Relaxed structures: MnCu4Sn

One point defect at a time was put into MnCu4Sn: Sn vacancy; O interstitial. The perfect cell has 36 atoms. Its lattice was held, and the atoms relaxed.

MnCu4Sn (Cm), spin-polarized, relaxed in PBEsol:
{"group": "Cm", "cell": {"a": 8.391, "b": 4.845, "c": 4.863, "beta": 125.12}, "sites": [["Cu", "2a", 0.1255, 0.5, 0.8772], ["Cu", "2a", 0.1258, 0.5, 0.3751], ["Cu", "4b", 0.3744, 0.251, 0.3741], ["Mn", "2a", 0.0003, 0, 0.0009], ["Sn", "2a", 0.2496, 0, 0.7487]]}

MnCu4Sn (Cm), spin-polarized, relaxed in r2SCAN:
{"group": "Cm", "cell": {"a": 8.471, "b": 4.891, "c": 4.901, "beta": 125.18}, "sites": [["Cu", "2a", 0.3742, 0, 0.1229], ["Cu", "2a", 0.3745, 0, 0.6256], ["Cu", "4b", 0.1256, 0.249, 0.6255], ["Mn", "2a", 0.4998, 0.5, 0.9994], ["Sn", "2a", 0.2503, 0.5, 0.251]]}

A neutral Sn vacancy in MnCu4Sn (Cm), 36-atom cell, spin-polarized, relaxed in PBEsol:
35
Lattice="3.4258 -6.8516 -3.4258 -6.8516 3.4258 -3.4258 3.451 3.451 -6.8768" pbc="T T T"
Cu -0.839 -0.86 -11.153
Cu 0.886 0.887 -11.164
Mn 0.02 3.45 -10.302
Cu 2.586 -2.55 -9.419
Cu 0.875 -0.84 -9.419
Cu -0.859 0.875 -9.437
Cu -2.566 2.58 -9.434
Sn -1.684 -1.685 -8.596
Sn 5.142 -1.708 -8.582
Sn 1.717 1.716 -8.582
Sn -1.693 5.158 -8.552
Cu 0.883 -2.543 -7.695
Cu 2.586 -0.84 -7.721
Cu -2.582 0.879 -7.732
Cu 4.316 0.89 -7.736
Cu -0.86 2.587 -7.727
Cu 0.887 4.312 -7.738
Mn -3.564 3.288 -7.025
Mn 3.45 3.446 -6.876
Mn 3.284 -3.258 -6.714
Mn 0.168 -0.142 -6.714
Cu 0.867 -4.266 -5.996
Cu -0.841 -2.558 -5.996
Cu -2.545 -0.848 -6.006
Cu -4.279 0.865 -6.006
Cu 2.58 0.86 -6.008
Cu 0.875 2.567 -6.012
Sn -1.685 1.742 -5.17
Cu 2.573 -4.27 -4.291
Cu -0.844 -0.853 -4.291
Cu 0.879 0.844 -4.306
Cu -4.271 2.58 -4.301
Mn 0.137 -3.289 -3.56
Cu 0.865 -0.853 -2.58
Cu -0.848 0.881 -2.58

A neutral Sn vacancy in MnCu4Sn (Cm), 36-atom cell, spin-polarized, relaxed in r2SCAN:
35
Lattice="3.4585 -6.9169 -3.4585 -6.9169 3.4585 -3.4585 3.4723 3.4723 -6.9307" pbc="T T T"
Cu 0.882 0.885 -11.259
Cu -0.855 -0.878 -11.246
Mn 0.01 3.471 -10.389
Cu 2.606 -2.578 -9.501
Cu 0.88 -0.852 -9.501
Cu -0.873 0.874 -9.515
Cu -2.587 2.603 -9.522
Sn -1.7 -1.706 -8.677
Sn 5.181 -1.738 -8.652
Sn 1.721 1.722 -8.652
Sn -1.719 5.198 -8.619
Cu 0.88 -2.578 -7.776
Cu 2.606 -0.852 -7.793
Cu -2.603 0.877 -7.798
Cu 4.346 0.888 -7.801
Cu -0.878 2.604 -7.788
Cu 0.885 4.34 -7.801
Mn -3.624 3.293 -7.105
Mn 3.471 3.468 -6.93
Mn 3.297 -3.282 -6.759
Mn 0.176 -0.162 -6.759
Cu 0.868 -4.317 -6.055
Cu -0.858 -2.591 -6.055
Cu -2.567 -0.859 -6.063
Cu -4.317 0.865 -6.055
Cu 2.603 0.872 -6.064
Cu 0.874 2.585 -6.057
Sn -1.706 1.758 -5.218
Cu 2.601 -4.321 -4.326
Cu -0.862 -0.858 -4.326
Cu 0.877 0.855 -4.339
Cu -4.314 2.603 -4.344
Mn 0.146 -3.313 -3.598
Cu 0.865 -0.858 -2.596
Cu -0.859 0.891 -2.604

A neutral O interstitial in MnCu4Sn (Cm), 36-atom cell, spin-polarized, relaxed in PBEsol:
37
Lattice="3.4258 -6.8516 -3.4258 -6.8516 3.4258 -3.4258 3.451 3.451 -6.8768" pbc="T T T"
Cu 0.853 0.881 -11.176
Cu -0.917 -0.787 -11.067
Mn 3.338 0.03 -10.226
Cu 2.572 -2.501 -9.428
Cu 0.838 -0.828 -9.424
Cu -0.834 0.951 -9.433
Cu -2.528 2.638 -9.444
Sn -1.731 -1.772 -8.595
Sn 5.161 -1.66 -8.572
Sn 1.705 1.8 -8.584
Sn -1.672 5.17 -8.563
Cu 0.857 -2.588 -7.762
Cu -2.607 0.862 -7.791
Cu 4.302 0.892 -7.799
Cu 0.821 4.321 -7.789
Cu 2.564 -0.797 -7.738
Cu -0.884 2.576 -7.663
Mn -0.232 0.01 -7.024
Mn 3.419 -3.362 -6.895
Mn -3.405 3.433 -6.878
O 1.353 -0.293 -6.068
Cu 0.904 -4.303 -6.043
Cu -0.857 -2.611 -5.969
Cu -2.512 -0.86 -6.003
Cu 2.757 1.099 -5.984
Cu 0.912 2.706 -6.001
Cu -4.22 0.829 -5.944
Sn -1.693 1.711 -5.152
Sn 1.702 -2.053 -4.959
Cu 0.82 0.946 -4.335
Cu -4.291 2.556 -4.281
Cu 2.609 -4.429 -4.225
Cu -0.877 -0.895 -4.247
Mn -3.418 0.03 -3.439
Mn -6.828 3.413 -3.423
Cu 0.937 -0.848 -2.647
Cu -0.849 0.824 -2.573

A neutral O interstitial in MnCu4Sn (Cm), 36-atom cell, spin-polarized, relaxed in r2SCAN:
37
Lattice="3.4585 -6.9169 -3.4585 -6.9169 3.4585 -3.4585 3.4723 3.4723 -6.9307" pbc="T T T"
Cu 0.838 0.896 -11.261
Cu -0.927 -0.801 -11.184
Mn 3.324 -0.01 -10.301
Cu -2.52 2.665 -9.553
Cu 2.575 -2.556 -9.51
Cu 0.835 -0.857 -9.521
Cu -0.86 0.921 -9.502
Sn -1.739 -1.776 -8.664
Sn 5.2 -1.686 -8.652
Sn 1.705 1.812 -8.659
Sn -1.712 5.207 -8.646
Cu -2.654 0.898 -7.857
Cu 4.327 0.898 -7.866
Cu 0.848 -2.624 -7.841
Cu 2.595 -0.827 -7.829
Cu 0.819 4.369 -7.836
Cu -0.887 2.597 -7.746
Mn -0.208 0.028 -7.043
Mn 3.452 -3.413 -6.941
Mn -3.446 3.456 -6.934
O 1.46 -0.382 -6.159
Cu 0.913 -4.332 -6.096
Cu -2.54 -0.863 -6.063
Cu 0.903 2.712 -6.053
Cu -0.879 -2.642 -6.016
Cu -4.266 0.844 -5.997
Cu 2.761 1.094 -6.038
Sn -1.713 1.723 -5.196
Sn 1.67 -2.07 -4.967
Cu 0.822 0.961 -4.352
Cu 2.642 -4.455 -4.281
Cu -0.886 -0.9 -4.285
Cu -4.337 2.579 -4.312
Mn -3.448 0.034 -3.471
Mn -6.902 3.455 -3.457
Cu 0.938 -0.844 -2.657
Cu -0.872 0.826 -2.59
